Relaxed structures: CuInO2

Biaxial strain was applied to CuInO2 in the (0001) plane. Positive strain is tensile. The atoms and the rest of the lattice relaxed, so that the only stress is the imposed one.

CuInO2 (R-3m), +0.75% biaxial strain in the (0001) plane, relaxed in PBE:
{"group": "R-3m", "cell": {"a": 3.385, "c": 17.389}, "sites": [["Cu", "3a", 0, 0, 0], ["In", "3b", 0, 0, 0.5], ["O", "6c", 0, 0, 0.1061]]}

CuInO2 (R-3m), +1.5% biaxial strain in the (0001) plane, relaxed in PBE:
{"group": "R-3m", "cell": {"a": 3.41, "c": 17.309}, "sites": [["Cu", "3a", 0, 0, 0], ["In", "3b", 0, 0, 0.5], ["O", "6c", 0, 0, 0.1065]]}

CuInO2 (R-3m), +2.25% biaxial strain in the (0001) plane, relaxed in PBE:
{"group": "R-3m", "cell": {"a": 3.435, "c": 17.23}, "sites": [["Cu", "3a", 0, 0, 0], ["In", "3b", 0, 0, 0.5], ["O", "6c", 0, 0, 0.1069]]}

CuInO2 (R-3m), +2.25% biaxial strain in the (0001) plane, other dimensions held, relaxed in PBE:
{"group": "R-3m", "cell": {"a": 3.435, "c": 17.469}, "sites": [["Cu", "3a", 0, 0, 0], ["In", "3b", 0, 0, 0.5], ["O", "6c", 0, 0, 0.1064]]}
